Relaxed structures: Cs3BrI2

Films of Cs3BrI2 with (100) faces were cut to different thicknesses. Each has the bulk's composition, and bare surfaces. Indices refer to the conventional cell of the ordered crystal (Cmmm). On the cubic axes of the simpler crystal in which Br and I aren't told apart, (100) is of the type {110}. The in-plane lattice was held at the bulk's, and all atoms relaxed.

The (100) surface of Cs3BrI2 (Cmmm), 6.3 Å film, relaxed in PBEsol (GPAW):
12
Lattice="18.7159 0 0 0 4.4313 0 0 0 16.1461" pbc="T T F"
I 3.199 2.216 6.371
I 15.517 2.216 6.371
Cs 0 0 6.45
Cs 6.395 0 6.681
Cs 12.321 0 6.681
Br 9.358 2.216 6.833
Br 0 2.216 9.313
Cs 2.963 0 9.465
Cs 15.753 0 9.465
Cs 9.358 0 9.696
I 6.159 2.216 9.775
I 12.557 2.216 9.775

The (100) surface of Cs3BrI2 (Cmmm), 9.4 Å film, relaxed in PBEsol (GPAW):
18
Lattice="18.7159 0 0 0 4.4313 0 0 0 19.2921" pbc="T T F"
Cs 6.392 0 6.54
Cs 12.324 0 6.54
I 3.165 2.216 6.463
I 15.551 2.216 6.463
Cs 0 0 6.677
Br 9.358 2.216 6.656
Cs 3.051 0 9.646
Cs 9.358 0 9.646
Cs 15.665 0 9.646
Br 0 2.216 9.646
I 6.227 2.216 9.646
I 12.489 2.216 9.646
Cs 0 0 12.615
Br 9.358 2.216 12.636
Cs 6.392 0 12.752
Cs 12.324 0 12.752
I 3.165 2.216 12.829
I 15.551 2.216 12.829

The (100) surface of Cs3BrI2 (Cmmm), 12.6 Å film, relaxed in PBEsol (GPAW):
24
Lattice="18.7159 0 0 0 4.4313 0 0 0 22.4382" pbc="T T F"
I 3.179 2.216 6.422
I 15.537 2.216 6.422
Cs 0 0 6.628
Cs 6.418 0 6.577
Cs 12.298 0 6.577
Br 9.358 2.216 6.739
Cs 3.035 0 9.569
Cs 15.681 0 9.569
Br 0 2.216 9.577
Cs 9.358 0 9.746
I 6.228 2.216 9.68
I 12.488 2.216 9.68
Cs 0 0 12.692
I 3.13 2.216 12.758
I 15.586 2.216 12.758
Cs 6.323 0 12.869
Cs 12.393 0 12.869
Br 9.358 2.216 12.861
Br 0 2.216 15.699
Cs 9.358 0 15.81
Cs 2.94 0 15.861
Cs 15.776 0 15.861
I 6.179 2.216 16.016
I 12.537 2.216 16.016

The (100) surface of Cs3BrI2 (Cmmm), 15.7 Å film, relaxed in PBEsol (GPAW):
30
Lattice="18.7159 0 0 0 4.4313 0 0 0 25.5843" pbc="T T F"
I 3.167 2.216 6.436
I 15.549 2.216 6.436
Cs 6.401 0 6.557
Cs 12.315 0 6.557
Cs 0 0 6.651
Br 9.358 2.216 6.711
Cs 3.013 0 9.598
Cs 15.703 0 9.598
Br 0 2.216 9.624
Cs 9.358 0 9.706
I 6.217 2.216 9.651
I 12.499 2.216 9.651
Cs 0 0 12.792
Cs 6.338 0 12.792
Cs 12.378 0 12.792
I 3.117 2.216 12.792
Br 9.358 2.216 12.792
I 15.599 2.216 12.792
Cs 9.358 0 15.878
I 6.217 2.216 15.933
I 12.499 2.216 15.933
Cs 3.013 0 15.987
Cs 15.703 0 15.987
Br 0 2.216 15.961
Cs 0 0 18.934
Br 9.358 2.216 18.874
Cs 6.401 0 19.027
Cs 12.315 0 19.027
I 3.167 2.216 19.148
I 15.549 2.216 19.148
